Relaxed structures: Pd6InSb

One point defect at a time was put into Pd6InSb: Pd vacancy (site 1 of 2); Sb-on-Pd antisite (site 2 of 2); N interstitial. The perfect cell has 24 atoms. Its lattice was held, and the atoms relaxed.

A neutral Pd vacancy (site 1 of 2) in Pd6InSb (P-6m2), 24-atom cell, relaxed in r2SCAN:
23
Lattice="2.8392 4.9176 4.5991 -5.6783 0 4.5991 2.8392 -4.9176 4.5991" pbc="T T T"
Pd -2.797 -0.052 4.549
Pd 1.421 -2.441 4.564
In -5.667 -0.006 4.599
In -0.011 -0.034 4.592
Pd 2.845 -0.006 4.614
Pd 1.424 2.432 4.565
Pd -1.45 -4.014 6.868
Pd 1.416 -4.047 6.874
Sb -2.832 -1.631 6.9
Pd -0.043 -1.632 6.858
Sb 2.83 -1.634 6.899
Pd -4.228 0.775 6.878
Pd -1.425 0.823 6.899
Pd 4.213 0.797 6.923
Pd 1.392 0.853 6.94
Pd -2.785 3.275 6.919
Sb -0.004 3.268 6.897
Pd 2.751 3.263 6.929
Pd 1.428 -2.46 9.184
Pd -1.394 -2.45 9.232
In 0.024 0.027 9.206
Pd 2.825 -0.01 9.234
Pd -1.354 2.448 9.248

A neutral Pd vacancy (site 1 of 2) in Pd6InSb (P-6m2), 24-atom cell, relaxed in PBEsol:
23
Lattice="2.8194 4.8833 4.5611 -5.6387 0 4.5611 2.8194 -4.8833 4.5611" pbc="T T T"
Pd 1.409 -2.433 4.537
Pd -2.79 -0.038 4.526
Pd 1.416 2.412 4.538
In -5.631 -0.005 4.561
In -0.014 -0.041 4.556
Pd 2.824 -0.003 4.572
Pd -1.429 -3.999 6.814
Pd 1.399 -4.032 6.825
Sb -2.811 -1.624 6.837
Pd -0.038 -1.627 6.807
Sb 2.812 -1.624 6.842
Pd -4.203 0.784 6.826
Pd -1.416 0.818 6.842
Sb 0.001 3.246 6.846
Pd 1.39 0.846 6.876
Pd 4.191 0.804 6.859
Pd -2.781 3.248 6.857
Pd 2.749 3.237 6.869
Pd -1.381 -2.432 9.145
Pd 1.415 -2.444 9.111
In 0.028 0.033 9.127
Pd 2.811 -0.004 9.146
Pd -1.362 2.435 9.158

A neutral Sb-on-Pd antisite (site 2 of 2) in Pd6InSb (P-6m2), 24-atom cell, relaxed in r2SCAN:
24
Lattice="2.8392 4.9176 4.5991 -5.6783 0 4.5991 2.8392 -4.9176 4.5991" pbc="T T T"
Pd -0.094 -1.537 2.304
Pd 1.284 0.85 2.295
Pd -2.817 -0.025 4.539
Pd 1.466 2.432 4.599
Pd 1.453 -2.466 4.659
In 0.075 -0.04 4.708
Pd -2.744 3.261 6.847
Sb 1.171 -3.955 6.899
Sb -2.902 -1.603 6.899
Pd -0.089 -1.609 6.929
Sb 3.091 -1.461 6.901
Pd -1.515 0.77 6.878
Pd 4.254 0.927 6.92
Sb -0.029 2.971 6.896
Pd 1.482 0.746 6.95
Pd 1.487 -2.478 9.1
In -2.767 4.872 9.089
Pd -1.405 -2.469 9.218
Pd -2.83 -0.011 9.17
In -0.001 0 9.198
Pd -1.406 2.457 9.227
Pd 1.436 2.452 9.179
Pd 2.89 -0.048 9.297
Pd 1.349 0.881 11.467

A neutral Sb-on-Pd antisite (site 2 of 2) in Pd6InSb (P-6m2), 24-atom cell, relaxed in PBEsol:
24
Lattice="2.8194 4.8833 4.5611 -5.6387 0 4.5611 2.8194 -4.8833 4.5611" pbc="T T T"
Pd -0.085 -1.538 2.286
Pd 1.29 0.843 2.275
Pd -2.8 -0.023 4.511
Pd -1.393 -2.444 4.551
Pd 1.439 -2.447 4.611
Pd 1.446 2.42 4.561
In 0.073 -0.036 4.67
Sb 1.19 -3.943 6.842
Sb -2.865 -1.601 6.842
Sb 3.039 -1.452 6.837
Pd -1.5 0.764 6.826
Sb -0.043 2.978 6.847
Pd -2.747 3.226 6.792
Pd -0.062 -1.603 6.875
Pd 1.472 0.766 6.891
Pd 4.227 0.917 6.858
Pd 1.467 -2.462 9.043
In -2.752 4.838 9.013
Pd -1.399 -2.455 9.132
Pd -2.814 -0.001 9.097
In -0.001 0.001 9.122
Pd -1.406 2.437 9.148
Pd 2.866 -0.039 9.202
Pd 1.358 0.855 11.37

A neutral N interstitial in Pd6InSb (P-6m2), 24-atom cell, relaxed in r2SCAN:
25
Lattice="2.8392 4.9176 4.5991 -5.6783 0 4.5991 2.8392 -4.9176 4.5991" pbc="T T T"
Pd 0.02 -1.596 2.328
Pd -1.445 0.784 2.342
Pd 1.445 0.913 2.371
Pd 1.377 -2.51 4.518
In 0.012 0.003 4.621
Pd -2.812 0.017 4.669
In -5.58 0.06 4.7
Pd 1.423 2.414 4.758
Sb 2.619 -1.758 6.701
Pd -2.708 3.278 6.841
Pd -1.42 -4.072 6.947
Pd -0.078 -1.656 6.878
Sb -2.844 -1.614 6.87
Pd 1.516 0.743 6.915
Pd -1.359 0.872 6.896
Sb 0.01 3.281 6.954
N 4.112 -0.924 7.899
Pd 1.449 -2.443 9.131
Pd -1.405 -2.434 9.233
Pd -2.814 -0.027 9.16
In 0.012 0.003 9.171
Pd 1.389 2.444 9.173
Pd -1.442 2.491 9.205
Pd 2.799 0.008 9.321
Pd -1.372 0.905 11.414

A neutral N interstitial in Pd6InSb (P-6m2), 24-atom cell, relaxed in PBEsol:
25
Lattice="2.8194 4.8833 4.5611 -5.6387 0 4.5611 2.8194 -4.8833 4.5611" pbc="T T T"
Pd 0.02 -1.591 2.307
Pd -1.441 0.774 2.325
Pd 1.438 0.908 2.354
Pd 1.363 -2.496 4.475
Pd -2.791 0.021 4.629
In 0.014 0.004 4.585
In -5.532 0.066 4.667
Pd 1.423 2.412 4.703
Sb 2.589 -1.754 6.638
Sb -2.823 -1.601 6.818
Pd -0.074 -1.649 6.822
Pd -1.362 0.861 6.844
Pd -2.704 3.254 6.793
Pd -1.406 -4.048 6.884
Pd 1.5 0.757 6.858
Sb 0.011 3.253 6.896
N 4.082 -0.913 7.831
Pd 1.44 -2.428 9.067
Pd -2.799 -0.019 9.09
In 0.015 0.002 9.094
Pd 1.385 2.427 9.104
Pd -1.429 2.468 9.13
Pd -1.388 -2.416 9.151
Pd 2.79 0.008 9.231
Pd -1.368 0.887 11.321
